Relaxed structures: Zr2C

In Zr2C, every Zr atom was replaced by Hf or Ta. Each began in the structure of Zr2C, and the atoms and the lattice relaxed within its symmetry.

Zr2C (R-3m), relaxed in LDA (VASP):
{"group": "R-3m", "cell": {"a": 3.284, "c": 15.875}, "sites": [["C", "3a", 0, 0, 0], ["Zr", "6c", 0, 0, 0.2547]]}

Zr2C (R-3m), relaxed in r2SCAN+D3(BJ)+SOC (our DFT code):
{"group": "R-3m", "cell": {"a": 3.325, "c": 16.053}, "sites": [["C", "3a", 0, 0, 0], ["Zr", "6c", 0, 0, 0.2552]]}

Zr2C (R-3m), relaxed in mBEEF (VASP):
{"group": "R-3m", "cell": {"a": 3.326, "c": 16.133}, "sites": [["C", "3a", 0, 0, 0], ["Zr", "6c", 0, 0, 0.2563]]}

Zr2C (R-3m), relaxed in HSE06 (our DFT code):
{"group": "R-3m", "cell": {"a": 3.325, "c": 16.136}, "sites": [["C", "3a", 0, 0, 0], ["Zr", "6c", 0, 0, 0.2565]]}

Zr2C (R-3m), relaxed in HSEsol (our DFT code):
{"group": "R-3m", "cell": {"a": 3.305, "c": 16.022}, "sites": [["C", "3a", 0, 0, 0], ["Zr", "6c", 0, 0, 0.2562]]}

Hf2C (R-3m), relaxed in r2SCAN+D3(BJ)+SOC (our DFT code):
{"group": "R-3m", "cell": {"a": 3.271, "c": 15.632}, "sites": [["C", "3a", 0, 0, 0], ["Hf", "6c", 0, 0, 0.254]]}

Hf2C (R-3m), relaxed in mBEEF (VASP):
{"group": "R-3m", "cell": {"a": 3.255, "c": 15.628}, "sites": [["C", "3a", 0, 0, 0], ["Hf", "6c", 0, 0, 0.255]]}

Hf2C (R-3m), relaxed in HSE06 (our DFT code):
{"group": "R-3m", "cell": {"a": 3.292, "c": 15.773}, "sites": [["C", "3a", 0, 0, 0], ["Hf", "6c", 0, 0, 0.2554]]}

Hf2C (R-3m), relaxed in HSEsol (our DFT code):
{"group": "R-3m", "cell": {"a": 3.268, "c": 15.652}, "sites": [["C", "3a", 0, 0, 0], ["Hf", "6c", 0, 0, 0.2551]]}

Ta2C (R-3m), relaxed in LDA (VASP):
{"group": "R-3m", "cell": {"a": 3.084, "c": 14.783}, "sites": [["C", "3a", 0, 0, 0], ["Ta", "6c", 0, 0, 0.2511]]}

Ta2C (R-3m), relaxed in r2SCAN+D3(BJ)+SOC (our DFT code):
{"group": "R-3m", "cell": {"a": 3.096, "c": 14.915}, "sites": [["C", "3a", 0, 0, 0], ["Ta", "6c", 0, 0, 0.251]]}

Ta2C (R-3m), relaxed in mBEEF (VASP):
{"group": "R-3m", "cell": {"a": 3.093, "c": 14.758}, "sites": [["C", "3a", 0, 0, 0], ["Ta", "6c", 0, 0, 0.2514]]}

Ta2C (R-3m), relaxed in HSE06 (our DFT code):
{"group": "R-3m", "cell": {"a": 3.097, "c": 15.02}, "sites": [["C", "3a", 0, 0, 0], ["Ta", "6c", 0, 0, 0.2514]]}

Ta2C (R-3m), relaxed in HSEsol (our DFT code):
{"group": "R-3m", "cell": {"a": 3.08, "c": 14.924}, "sites": [["C", "3a", 0, 0, 0], ["Ta", "6c", 0, 0, 0.2513]]}

Ta2C (R-3m), held on the lattice of Zr2C, relaxed in r2SCAN (our DFT code):
{"group": "R-3m", "cell": {"a": 3.339, "c": 16.159}, "sites": [["C", "3a", 0, 0, 0], ["Ta", "6c", 0, 0, 0.2604]]}

Ta2C (R-3m), held on the lattice of Zr2C, relaxed in PBEsol (our DFT code):
{"group": "R-3m", "cell": {"a": 3.303, "c": 15.983}, "sites": [["C", "3a", 0, 0, 0], ["Ta", "6c", 0, 0, 0.2592]]}

Ta2C (R-3m), held on the lattice of Zr2C, relaxed in LDA (VASP):
{"group": "R-3m", "cell": {"a": 3.284, "c": 15.872}, "sites": [["C", "3a", 0, 0, 0], ["Ta", "6c", 0, 0, 0.2588]]}

Ta2C (R-3m), held on the lattice of Zr2C, relaxed in r2SCAN+D3(BJ)+SOC (our DFT code):
{"group": "R-3m", "cell": {"a": 3.325, "c": 16.053}, "sites": [["C", "3a", 0, 0, 0], ["Ta", "6c", 0, 0, 0.2589]]}

Ta2C (R-3m), held on the lattice of Zr2C, relaxed in mBEEF (VASP):
{"group": "R-3m", "cell": {"a": 3.326, "c": 16.133}, "sites": [["C", "3a", 0, 0, 0], ["Ta", "6c", 0, 0, 0.2647]]}

Ta2C (R-3m), held on the lattice of Zr2C, relaxed in HSE06 (our DFT code):
{"group": "R-3m", "cell": {"a": 3.325, "c": 16.135}, "sites": [["C", "3a", 0, 0, 0], ["Ta", "6c", 0, 0, 0.2609]]}

Ta2C (R-3m), held on the lattice of Zr2C, relaxed in HSEsol (our DFT code):
{"group": "R-3m", "cell": {"a": 3.305, "c": 16.022}, "sites": [["C", "3a", 0, 0, 0], ["Ta", "6c", 0, 0, 0.2604]]}
